Relaxed structures: TiPbS2Se2

Biaxial strain was applied to TiPbS2Se2 in the (0001) plane. Positive strain is tensile. The atoms and the rest of the lattice relaxed, so that the only stress is the imposed one.

TiPbS2Se2 (P3m1), -0.75% biaxial strain in the (0001) plane, relaxed in rev-vdW-DF2 (VASP):
{"group": "P3m1", "cell": {"a": 3.654, "c": 11.961}, "sites": [["Pb", "1a", 0, 0, 0.9919], ["S", "1b", "1/3", "2/3", 0.3894], ["S", "1b", "1/3", "2/3", 0.8557], ["Se", "1c", "2/3", "1/3", 0.145], ["Se", "1c", "2/3", "1/3", 0.6236], ["Ti", "1a", 0, 0, 0.4945]]}

TiPbS2Se2 (P3m1), +0.75% biaxial strain in the (0001) plane, relaxed in rev-vdW-DF2 (VASP):
{"group": "P3m1", "cell": {"a": 3.71, "c": 11.77}, "sites": [["Pb", "1a", 0, 0, 0.9917], ["S", "1b", "1/3", "2/3", 0.3906], ["S", "1b", "1/3", "2/3", 0.8547], ["Se", "1c", "2/3", "1/3", 0.144], ["Se", "1c", "2/3", "1/3", 0.6243], ["Ti", "1a", 0, 0, 0.4947]]}

TiPbS2Se2 (P3m1), +1.5% biaxial strain in the (0001) plane, relaxed in rev-vdW-DF2 (VASP):
{"group": "P3m1", "cell": {"a": 3.737, "c": 11.671}, "sites": [["Pb", "1a", 0, 0, 0.9915], ["S", "1b", "1/3", "2/3", 0.3913], ["S", "1b", "1/3", "2/3", 0.8541], ["Se", "1c", "2/3", "1/3", 0.1436], ["Se", "1c", "2/3", "1/3", 0.6246], ["Ti", "1a", 0, 0, 0.4949]]}

TiPbS2Se2 (P3m1), +1.5% biaxial strain in the (0001) plane, other dimensions held, relaxed in rev-vdW-DF2 (VASP):
{"group": "P3m1", "cell": {"a": 3.737, "c": 11.872}, "sites": [["Pb", "1a", 0, 0, 0.9913], ["S", "1b", "1/3", "2/3", 0.3931], ["S", "1b", "1/3", "2/3", 0.8561], ["Se", "1c", "2/3", "1/3", 0.1415], ["Se", "1c", "2/3", "1/3", 0.623], ["Ti", "1a", 0, 0, 0.4951]]}
